Computed properties of Nb4Se3S (P-6m2)

This crystal was built from NbS (P-6m2) by replacing 75% of the S by Se in an ordered pattern.

How was it computed?
r2SCAN: meta-GGA DFT, gave the structure
PBEsol: plane-wave DFT, relaxed for itself
PET-OMAD-S: machine-learned potential, relaxed for itself

Computing times, on virtual CPUs of a shared Intel Xeon server
Method | k-points | One run
r2SCAN | 10×6×6 | 2.2 min on 1 CPU
PBEsol | 10×6×6 | 86 s on 1 CPU
r2SCAN (second run) | 10×6×6 | 73 s on 1 CPU
PET-OMAD-S | n/a | 1 s on 1 CPU
One run is the wall time to compute the 8-atom cell from scratch, at fixed geometry with those k-points, plus any analysis of its bands, orbitals and charges, which differs between methods.

The formation energy's elemental references include the S8 molecule. The density of states is a broadened average over interpolated bands, and can be 20% or more from the value at the Fermi level itself.

Where are the atoms?
The crystal is hexagonal, P-6m2 (No. 187), with a = 6.828 Å, c = 3.455 Å. Its sites are Se 3k (0.0044, 0.5022, 1/2); S 1b (0, 0, 1/2); Nb 3j (0.1483, 0.2967, 0), 1e (2/3, 1/3, 0).

What does the calculation predict?
Formation energy (eV/atom): r2SCAN gives −0.805, PBEsol gives −0.799, PET-OMAD-S gives −0.795
Volume per atom (Å³): r2SCAN gives 17.44, PBEsol gives 16.89, PET-OMAD-S gives 16.73
Bulk modulus (GPa): PBEsol gives 161, PET-OMAD-S gives 153
Density of states within 0.4 eV of E_F (states/eV per atom): r2SCAN gives 0.57, PBEsol gives 0.59
Shear modulus (GPa): PBEsol gives 90, PET-OMAD-S gives 68
Debye temperature from elasticity (K): PBEsol gives 437, PET-OMAD-S gives 380

It has no band gap in r2SCAN, and the states at the Fermi level are mainly Nb d. The tight-binding model GFN1-xTB has no result, as it relaxes the crystal to another structure.

What is known of its stability?
At 0 K, r2SCAN finds no imaginary vibration at the zone centre. Its r2SCAN energy of mixing from NbS and NbSe in the P-6m2 structure is −23 meV/atom.